Crystal record: CaTiPt2Al (I-4m2)

CaTiPt2Al was modelled from SrTiPt2Al (I-4m2) by replacing Sr by Ca.

We optimised the atoms and lattice with plane-wave r2SCAN in our DFT code, keeping the symmetry. For comparison we relaxed it with PBEsol (our DFT code).

Computing times, on virtual CPUs of a shared AMD EPYC server
Method | k-points | One run
r2SCAN (our DFT code) | 9×9×9 | 43 s on 1 CPU
PBEsol (our DFT code) | 9×9×9 | 33 s on 1 CPU
SCAN (GPAW) | 9×9×9 | not given
r2SCAN-L (VASP) | 9×9×9 | not given
HSE06 (our DFT code) | 7×7×7 | 42 s on 4 CPUs
PBEsol+DMFT (w2dynamics) | 10×10×10 | not given
One run is the wall time to compute the 5-atom cell from scratch, at fixed geometry with those k-points, plus any analysis of its bands, orbitals and charges, which differs between methods. DMFT's k-points and times are for primitive cells, which can have fewer atoms, and one run covers its bands and all the iterations of its loop.

The plasma energy is the unscreened one, from the bands' slopes on the Fermi surface, which was sampled on a fine grid of its own, and not on the k-mesh. It is not the plasmon's energy, which is shifted by transitions between bands. Among metals that have been measured, Drude fits to optical data mostly come within 10% of such values for simple and noble metals. They are up to about 40% lower for transition metals and their compounds, and lower still for strongly correlated ones. The mean over directions is a root mean square. Spin-orbit coupling can matter with Pt: in tests on metals with 5d elements, it lowered the plasma energy by 5% typically and 17% at most. The resistivity is only the part that phonons cause in a perfect, ordered crystal, by the Boltzmann equation with harmonic phonons and no thermal expansion. In tests, half of 74 compounds measured 1.1 to 2 times r2SCAN's value, or 1.2 to 2.1 times PBEsol's, in part from their defects. A quarter measured more, carbides often several times as much, and a few about a third less than was computed. Spin-orbit coupling is left out, and can matter with Pt: in tests with Ta, W, Re, Ir and Pt, leaving it out put the resistivity 4 to 36% low. With a mean free path under about 3 nm a real metal's resistivity begins to saturate. That is left out, and may be why PBEsol puts titanium's and vanadium's about 25% high. Vanadium's is 60% high in r2SCAN, which makes its coupling too strong. The mean over directions is the inverse of the mean conductivity, and is near a polycrystal's value.

The crystal is tetragonal (I-4m2). Its primitive cell in JSON:
{"lattice_angstrom": [[0.0, -4.1168, 0.0], [-4.1168, 0.0, 0.0], [2.0584, -2.0584, -5.6817]], "species": ["Al", "Ti", "Ca", "Pt", "Pt"], "fractional": [[0.75, 0.75, 0.5], [0.25, 0.25, 0.5], [0.0, 0.0, 0.0], [0.3825, 0.6175, 0.235], [0.6175, 0.3825, 0.765]]}

Property | Method and value
Formation energy (eV/atom) | r2SCAN gives −1.017, PBEsol gives −0.904
Volume per atom (Å³) | r2SCAN gives 19.26, PBEsol gives 18.92
Resistivity from phonons at 300 K (mean over directions), in μΩ cm | r2SCAN gives 57.6, PBEsol gives 56.8
Drude plasma energy (mean over directions), in eV | r2SCAN gives 3.38, PBEsol gives 3.28

It has no band gap in r2SCAN. It has none in HSE06 either. Dynamical mean-field theory (PBEsol+DMFT in w2dynamics; U = 3.7 eV and J = 0.57 eV on Ti d) describes the paramagnet at 600 K. Such results depend on U and J. The paramagnet is a Fermi liquid. It has a mass enhancement of 1.1 and no large unscreened d moment.

At 0 K, r2SCAN finds no imaginary vibration in a supercell of 135 atoms.